Relaxed structures: Pt2TaSi

A uniaxial stress strained Pt2TaSi along [001]. Positive strain is tensile. Indices refer to the conventional cell of the ordered crystal (Pmc21). The atoms and the rest of the lattice relaxed, so that the only stress is the imposed one.

Pt2TaSi (Pmc21), -0.75% uniaxial strain along [001], relaxed in PBE:
{"group": "Pmc2_1", "cell": {"a": 4.499, "b": 5.075, "c": 5.565}, "sites": [["Pt", "2a", 0, 0.1995, 0.464], ["Pt", "2b", 0.5, 0.4785, 0.9453], ["Si", "2a", 0, 0.2862, 0.9095], ["Ta", "2b", 0.5, 0.0054, 0.1812]]}

Pt2TaSi (Pmc21), +0.75% uniaxial strain along [001], relaxed in PBE:
{"group": "Pmc2_1", "cell": {"a": 4.506, "b": 5.033, "c": 5.649}, "sites": [["Pt", "2a", 0, 0.1961, 0.4715], ["Pt", "2b", 0.5, 0.4788, 0.9452], ["Si", "2a", 0, 0.2897, 0.9036], ["Ta", "2b", 0.5, 0.0067, 0.1797]]}

Pt2TaSi (Pmc21), +1.5% uniaxial strain along [001], relaxed in PBE:
{"group": "Pmc2_1", "cell": {"a": 4.512, "b": 5.013, "c": 5.691}, "sites": [["Pt", "2a", 0, 0.1944, 0.4753], ["Pt", "2b", 0.5, 0.4789, 0.9448], ["Si", "2a", 0, 0.2915, 0.9012], ["Ta", "2b", 0.5, 0.0072, 0.1786]]}

Pt2TaSi (Pmc21), +1.5% uniaxial strain along [001], other dimensions held, relaxed in PBE:
{"group": "Pmc2_1", "cell": {"a": 4.502, "b": 5.055, "c": 5.691}, "sites": [["Pt", "2a", 0, 0.1953, 0.4745], ["Pt", "2b", 0.5, 0.4773, 0.9453], ["Si", "2a", 0, 0.2891, 0.9024], ["Ta", "2b", 0.5, 0.0068, 0.1778]]}
